Relaxed structures: YSc5Ga2N8

One point defect at a time was put into YSc5Ga2N8: N vacancy (site 8 of 8); Ga vacancy (5-fold site). The perfect cell has 48 atoms. Its lattice was held, and the atoms relaxed.

YSc5Ga2N8 (Cm), relaxed in r2SCAN:
{"group": "Cm", "cell": {"a": 13.934, "b": 3.188, "c": 10.565, "beta": 129.03}, "sites": [["Ga", "2a", 0.0174, 0.5, 0.509], ["Ga", "2a", 0.1235, 0, 0.3755], ["N", "2a", 0.0566, 0.5, 0.1843], ["N", "2a", 0.0573, 0, 0.6752], ["N", "2a", 0.183, 0.5, 0.5601], ["N", "2a", 0.1844, 0, 0.0514], ["N", "2a", 0.3011, 0, 0.4456], ["N", "2a", 0.3116, 0.5, 0.9364], ["N", "2a", 0.4356, 0, 0.8121], ["N", "2a", 0.4522, 0.5, 0.3263], ["Sc", "2a", 0.1233, 0.5, 0.8698], ["Sc", "2a", 0.2478, 0, 0.7455], ["Sc", "2a", 0.372, 0.5, 0.6248], ["Sc", "2a", 0.3798, 0, 0.126], ["Sc", "2a", 0.4986, 0.5, 0.9988], ["Y", "2a", 0.2558, 0.5, 0.2593]]}

YSc5Ga2N8 (Cm), relaxed in PBEsol:
{"group": "Cm", "cell": {"a": 13.829, "b": 3.174, "c": 10.505, "beta": 129.02}, "sites": [["Ga", "2a", 0.0144, 0.5, 0.5085], ["Ga", "2a", 0.1234, 0, 0.3753], ["N", "2a", 0.0568, 0.5, 0.1834], ["N", "2a", 0.0579, 0, 0.6772], ["N", "2a", 0.1832, 0.5, 0.5598], ["N", "2a", 0.1847, 0, 0.0517], ["N", "2a", 0.3047, 0, 0.4471], ["N", "2a", 0.3115, 0.5, 0.9361], ["N", "2a", 0.4355, 0, 0.8119], ["N", "2a", 0.4513, 0.5, 0.3248], ["Sc", "2a", 0.1232, 0.5, 0.8697], ["Sc", "2a", 0.2473, 0, 0.7451], ["Sc", "2a", 0.3724, 0.5, 0.6261], ["Sc", "2a", 0.3792, 0, 0.1253], ["Sc", "2a", 0.4987, 0.5, 0.9989], ["Y", "2a", 0.2559, 0.5, 0.259]]}

YSc5Ga2N8 (Cm), relaxed in r2SCAN+D3(BJ)+SOC:
{"group": "Cm", "cell": {"a": 13.875, "b": 3.176, "c": 10.521, "beta": 129.02}, "sites": [["Ga", "2a", 0.016, 0.5, 0.5084], ["Ga", "2a", 0.1235, 0, 0.3756], ["N", "2a", 0.0571, 0.5, 0.1852], ["N", "2a", 0.0574, 0, 0.6754], ["N", "2a", 0.1827, 0.5, 0.5591], ["N", "2a", 0.1844, 0, 0.0513], ["N", "2a", 0.3028, 0, 0.4464], ["N", "2a", 0.3115, 0.5, 0.9362], ["N", "2a", 0.4358, 0, 0.8124], ["N", "2a", 0.4518, 0.5, 0.326], ["Sc", "2a", 0.1232, 0.5, 0.8695], ["Sc", "2a", 0.2475, 0, 0.7451], ["Sc", "2a", 0.3723, 0.5, 0.6252], ["Sc", "2a", 0.3796, 0, 0.1261], ["Sc", "2a", 0.4986, 0.5, 0.999], ["Y", "2a", 0.2558, 0.5, 0.2592]]}

A neutral N vacancy (site 8 of 8) in YSc5Ga2N8 (Cm), 48-atom cell, relaxed in r2SCAN:
47
Lattice="-6.967 -4.7824 0.022 -6.967 4.7824 0.022 -0.3404 -4.7824 -8.2059" pbc="T T T"
N -5.055 -6.37 -7.77
N -12.056 -4.782 -7.753
N -5.055 -3.195 -7.77
Sc -9.831 -4.782 -7.155
Sc -2.866 -3.121 -7.073
Sc -9.833 -1.662 -7.051
N -7.748 -7.992 -6.671
N -7.748 -1.573 -6.671
N -7.754 -4.782 -6.63
Y -5.463 -4.782 -6.081
Y -5.477 -1.595 -6.061
Y -12.444 -3.188 -6.039
N -3.162 -4.782 -5.525
N -10.141 -3.187 -5.505
N -3.174 -1.595 -5.527
Ga -8.062 -6.338 -5.11
Ga -8.062 -3.227 -5.11
Ga -8.065 0 -5.131
N -6.047 -6.376 -4.524
N -6.047 -3.188 -4.524
N -6.054 0 -4.522
Ga -10.456 -4.782 -3.977
Ga -3.49 -3.21 -4.014
Ga -10.457 -1.573 -3.992
N -8.475 -4.782 -3.588
N -8.47 -1.595 -3.587
N -8.47 1.595 -3.587
Sc -6.259 -4.782 -3.051
Sc -6.26 -1.596 -3.067
Sc -6.26 1.596 -3.067
N -4.006 -1.584 -2.652
N -10.973 -3.198 -2.63
N -10.973 0 -2.647
Sc -1.815 -1.655 -2.15
Sc -8.782 -3.127 -2.128
Sc -8.794 0 -2.053
N -6.632 -3.193 -1.515
N -6.605 0 -1.508
N -6.632 3.193 -1.515
Sc -4.477 0 -1.067
Sc -4.373 -3.168 -1.05
Sc -11.34 -1.614 -1.028
N -9.167 -1.601 -0.494
N -9.167 1.601 -0.494
Sc -6.995 -1.613 0.004
Sc -13.859 0 0.031
Sc -6.995 1.613 0.004

A neutral N vacancy (site 8 of 8) in YSc5Ga2N8 (Cm), 48-atom cell, relaxed in PBEsol:
47
Lattice="-6.9143 -4.7615 0.0269 -6.9143 4.7615 0.0269 -0.3319 -4.7615 -8.16" pbc="T T T"
N -5.009 -6.342 -7.721
N -11.963 -4.761 -7.7
N -5.009 -3.181 -7.721
Sc -9.756 -4.761 -7.114
Sc -2.845 -3.105 -7.033
Sc -9.759 -1.657 -7.007
N -7.677 -7.955 -6.633
N -7.682 -4.761 -6.593
N -7.677 -1.568 -6.633
Y -5.416 -4.761 -6.047
Y -12.344 -3.175 -6
Y -5.429 -1.587 -6.027
N -3.137 -4.761 -5.506
N -10.062 -3.175 -5.482
N -3.148 -1.587 -5.509
Ga -7.999 -6.317 -5.079
Ga -7.999 -3.206 -5.079
Ga -8.005 0 -5.087
N -5.945 -6.349 -4.478
N -5.945 -3.174 -4.478
N -5.958 0 -4.477
Ga -10.414 -4.761 -3.959
Ga -3.513 -3.194 -3.995
Ga -10.427 -1.567 -3.968
N -8.403 -4.761 -3.565
N -8.398 -1.587 -3.568
N -8.398 1.587 -3.568
Sc -6.212 -4.761 -3.018
Sc -6.208 -1.588 -3.035
Sc -6.208 1.588 -3.035
N -10.891 -3.184 -2.589
N -3.977 -1.577 -2.615
N -10.892 0 -2.604
Sc -8.719 -3.11 -2.119
Sc -1.805 -1.651 -2.146
Sc -8.732 0 -2.039
N -6.583 -3.179 -1.502
N -6.551 0 -1.494
N -6.583 3.179 -1.502
Sc -4.438 0 -1.057
Sc -4.339 -3.156 -1.041
Sc -11.253 -1.606 -1.014
N -9.096 -1.593 -0.489
N -9.096 1.593 -0.489
Sc -6.941 -1.605 0.008
Sc -13.757 0 0.042
Sc -6.941 1.605 0.008

A neutral N vacancy (site 8 of 8) in YSc5Ga2N8 (Cm), 48-atom cell, relaxed in r2SCAN+D3(BJ)+SOC:
47
Lattice="-6.9376 -4.7638 0.0216 -6.9376 4.7638 0.0216 -0.3394 -4.7638 -8.1727" pbc="T T T"
N -5.032 -6.345 -7.74
N -12.006 -4.764 -7.723
N -5.032 -3.183 -7.74
Sc -9.793 -4.764 -7.125
Sc -2.858 -3.111 -7.048
Sc -9.796 -1.653 -7.027
N -7.715 -7.96 -6.638
N -7.72 -4.764 -6.599
N -7.715 -1.568 -6.638
Y -5.44 -4.764 -6.057
Y -12.39 -3.176 -6.017
Y -5.453 -1.588 -6.039
N -3.152 -4.764 -5.506
N -10.1 -3.175 -5.485
N -3.162 -1.589 -5.506
Ga -8.03 -6.319 -5.088
Ga -8.03 -3.209 -5.088
Ga -8.034 0 -5.105
N -6.002 -6.352 -4.499
N -6.002 -3.176 -4.499
N -6.008 0 -4.497
Ga -10.428 -4.764 -3.969
Ga -3.495 -3.195 -4.003
Ga -10.433 -1.569 -3.982
N -8.438 -4.764 -3.579
N -8.432 -1.588 -3.582
N -8.432 1.588 -3.582
Sc -6.231 -1.59 -3.051
Sc -6.231 1.59 -3.051
Sc -6.233 -4.764 -3.036
N -10.926 -3.185 -2.617
N -3.988 -1.578 -2.639
N -10.926 0 -2.633
Sc -8.747 -3.117 -2.122
Sc -1.809 -1.647 -2.143
Sc -8.758 0 -2.048
N -6.605 -3.181 -1.507
N -6.577 0 -1.501
N -6.605 3.181 -1.507
Sc -4.452 0 -1.065
Sc -4.354 -3.158 -1.049
Sc -11.292 -1.606 -1.027
N -9.128 -1.596 -0.495
N -9.128 1.596 -0.495
Sc -6.965 -1.605 0.006
Sc -13.805 0 0.032
Sc -6.965 1.605 0.006

A neutral Ga vacancy (5-fold site) in YSc5Ga2N8 (Cm), 48-atom cell, relaxed in r2SCAN:
47
Lattice="-6.967 -4.7824 0.022 -6.967 4.7824 0.022 -0.3404 -4.7824 -8.2059" pbc="T T T"
N -5.086 -6.372 -7.744
N -12.041 -4.782 -7.704
N -5.086 -3.193 -7.744
Sc -2.848 -3.197 -7.186
Sc -9.815 -1.585 -7.164
Sc -9.857 -4.782 -7.11
N -7.71 -7.956 -6.738
N -7.71 -1.609 -6.738
N -7.739 -4.782 -6.575
Y -5.43 -4.782 -6.053
Y -12.44 -3.207 -6.007
Y -5.473 -1.575 -6.029
N -10.161 -3.102 -5.677
N -3.194 -1.681 -5.699
N -3.12 -4.782 -5.634
Ga -8.332 -6.261 -5.057
Ga -8.332 -3.304 -5.057
Ga -8.152 0 -5.096
N -6.245 0 -4.525
N -5.655 -3.178 -4.416
N -12.622 -1.604 -4.394
Ga -3.635 -3.049 -4.019
Ga -10.602 -1.733 -3.997
N -8.252 -4.782 -3.651
N -8.518 -1.667 -3.651
N -8.518 1.667 -3.651
Sc -6.161 -4.782 -3.027
Sc -6.219 -1.59 -3.035
Sc -6.219 1.59 -3.035
N -11.008 -3.111 -2.46
N -4.041 -1.671 -2.482
N -10.932 0 -2.502
Sc -1.876 -1.556 -2.163
Sc -8.843 -3.226 -2.141
Sc -8.828 0 -2.087
N -6.612 -3.187 -1.519
N -6.616 0 -1.527
N -6.612 3.187 -1.519
Sc -4.374 0 -1.106
Sc -4.368 -3.19 -1.017
Sc -11.335 -1.592 -0.995
N -2.19 0 -0.584
N -9.145 -1.581 -0.526
N -9.145 1.581 -0.526
Sc -6.985 -4.782 -0.01
Sc -6.984 -1.608 0.013
Sc -6.984 1.608 0.013

A neutral Ga vacancy (5-fold site) in YSc5Ga2N8 (Cm), 48-atom cell, relaxed in PBEsol:
47
Lattice="-6.9143 -4.7615 0.0269 -6.9143 4.7615 0.0269 -0.3319 -4.7615 -8.16" pbc="T T T"
N -5.04 -6.346 -7.696
N -11.946 -4.761 -7.652
N -5.04 -3.177 -7.696
Sc -2.825 -3.183 -7.151
Sc -9.771 -4.761 -7.059
Sc -9.739 -1.579 -7.124
N -7.643 -7.921 -6.695
N -7.643 -1.602 -6.695
N -7.664 -4.761 -6.558
Y -5.384 -4.761 -6.02
Y -12.331 -3.193 -5.964
Y -5.417 -1.568 -5.991
N -3.157 -1.674 -5.664
N -3.103 -4.761 -5.59
N -10.072 -3.087 -5.637
Ga -8.077 0 -5.063
Ga -8.219 -6.252 -5.03
Ga -8.219 -3.271 -5.03
N -6.173 0 -4.493
N -5.656 -3.166 -4.396
N -12.57 -1.596 -4.369
Ga -3.607 -3.05 -3.998
Ga -10.521 -1.712 -3.971
N -8.199 -4.761 -3.612
N -8.442 -1.649 -3.61
N -8.442 1.649 -3.61
Sc -6.125 -4.761 -3
Sc -6.178 -1.582 -3.009
Sc -6.178 1.582 -3.009
N -4.019 -1.661 -2.464
N -10.86 0 -2.483
N -10.933 -3.101 -2.437
Sc -1.862 -1.549 -2.152
Sc -8.776 -3.212 -2.126
Sc -8.757 0 -2.064
N -6.563 -3.175 -1.505
N -6.567 0 -1.513
N -6.563 3.175 -1.505
Sc -4.342 0 -1.097
Sc -4.336 -3.178 -1.011
Sc -11.251 -1.583 -0.984
N -2.175 0 -0.575
N -9.08 -1.576 -0.514
N -9.08 1.576 -0.514
Sc -6.931 -4.761 -0.001
Sc -6.929 -1.599 0.019
Sc -6.929 1.599 0.019

A neutral Ga vacancy (5-fold site) in YSc5Ga2N8 (Cm), 48-atom cell, relaxed in r2SCAN+D3(BJ)+SOC:
47
Lattice="-6.9376 -4.7638 0.0216 -6.9376 4.7638 0.0216 -0.3394 -4.7638 -8.1727" pbc="T T T"
N -5.064 -6.348 -7.715
N -11.993 -4.764 -7.675
N -5.064 -3.179 -7.715
Sc -2.842 -3.185 -7.158
Sc -9.815 -4.764 -7.077
Sc -9.779 -1.579 -7.137
N -7.682 -7.924 -6.694
N -7.682 -1.603 -6.694
N -7.705 -4.764 -6.555
Y -5.414 -4.764 -6.032
Y -12.382 -3.196 -5.98
Y -5.444 -1.568 -6.001
N -3.178 -1.676 -5.669
N -3.116 -4.764 -5.594
N -10.115 -3.088 -5.648
Ga -8.112 0 -5.08
Ga -8.278 -6.249 -5.043
Ga -8.278 -3.279 -5.043
N -6.208 0 -4.503
N -5.649 -3.167 -4.402
N -12.586 -1.597 -4.38
Ga -3.618 -3.054 -4.01
Ga -10.556 -1.71 -3.989
N -8.222 -4.764 -3.638
N -8.474 -1.655 -3.634
N -8.474 1.655 -3.634
Sc -6.142 -4.764 -3.015
Sc -6.195 -1.584 -3.023
Sc -6.195 1.584 -3.023
N -10.962 -3.099 -2.459
N -4.024 -1.665 -2.48
N -10.887 0 -2.505
Sc -1.869 -1.55 -2.16
Sc -8.807 -3.214 -2.138
Sc -8.786 0 -2.08
N -6.586 -3.176 -1.509
N -6.589 0 -1.518
N -6.586 3.176 -1.509
Sc -4.357 0 -1.105
Sc -4.35 -3.179 -1.017
Sc -11.288 -1.585 -0.995
N -2.182 0 -0.578
N -9.108 -1.576 -0.523
N -9.108 1.576 -0.523
Sc -6.956 -4.764 -0.007
Sc -6.955 -1.602 0.015
Sc -6.955 1.602 0.015
